Crystal record: Cu4La3SbO4S2Se2 (I4mm)

Cu4La3SbO4S2Se2 was modelled from Cu2Bi2O2SSe (P4mm) by replacing Bi by Sb, then replacing 75% of the Sb by La in an ordered pattern.

Method
HSE06: hybrid DFT (VASP), gave the structure
r2SCAN: meta-GGA DFT (VASP), relaxed for itself
SevenNet-l3i5+D3(BJ): machine-learned potential, relaxed for itself

Computing times, on virtual CPUs of a shared Intel Xeon server
Method | k-points | One run
HSE06 (VASP) | 3×3×3 | 14 min on 16 CPUs
r2SCAN (VASP) | 5×5×5 | 7.1 min on 8 CPUs
B3PW91 (VASP) | 3×3×3 | 7.5 min on 16 CPUs
SevenNet-l3i5+D3(BJ) | n/a | under 1 s on 1 CPU
One run is the wall time to compute the 16-atom cell from scratch, at fixed geometry with those k-points, plus any analysis of its bands, orbitals and charges, which differs between methods. Semilocal runs correct the energies, forces and stresses of HSE06 (VASP) for a coarse k-mesh, and a single run's time leaves them out.

Spin-orbit coupling is left out of the properties listed below, though the crystal holds Sb. The formation energy's elemental references include the S8 molecule. The HSE06 k-mesh is coarse, which can put its gap about 0.1 eV off.

Structure
data_Cu4La3SbO4S2Se2
_symmetry_space_group_name_H-M 'I4mm'
_symmetry_Int_Tables_number 107
_cell_length_a 5.59
_cell_length_b 5.59
_cell_length_c 17.534
_cell_angle_alpha 90
_cell_angle_beta 90
_cell_angle_gamma 90
loop_
_atom_site_label
_atom_site_fract_x
_atom_site_fract_y
_atom_site_fract_z
O1 0.2588 0.2588 0.0727
S1 0 0 0.4088
S2 0 0 0.9141
Cu1 0.2556 0.2556 0.3285
Se1 0 0.5 0.2434
La1 0 0.5 0.4963
La2 0 0 0.1487
Sb1 0 0 0.6271

Stability
At 0 K, SevenNet-l3i5+D3(BJ) finds no imaginary vibration in a supercell of 64 atoms. Its HSE06 energy of mixing from Cu2Sb2O2SSe and Cu2La2O2SSe in the P4mm structure is −29 meV/atom.

Properties
Band gap (eV): HSE06 gives 2.58, r2SCAN gives 1.68
Formation energy (eV/atom): HSE06 gives −1.868, r2SCAN gives −1.913, SevenNet-l3i5+D3(BJ) gives −1.767
Volume per atom (Å³): HSE06 gives 17.12, r2SCAN gives 17.06, SevenNet-l3i5+D3(BJ) gives 16.63
Bulk modulus (GPa): SevenNet-l3i5+D3(BJ) gives 86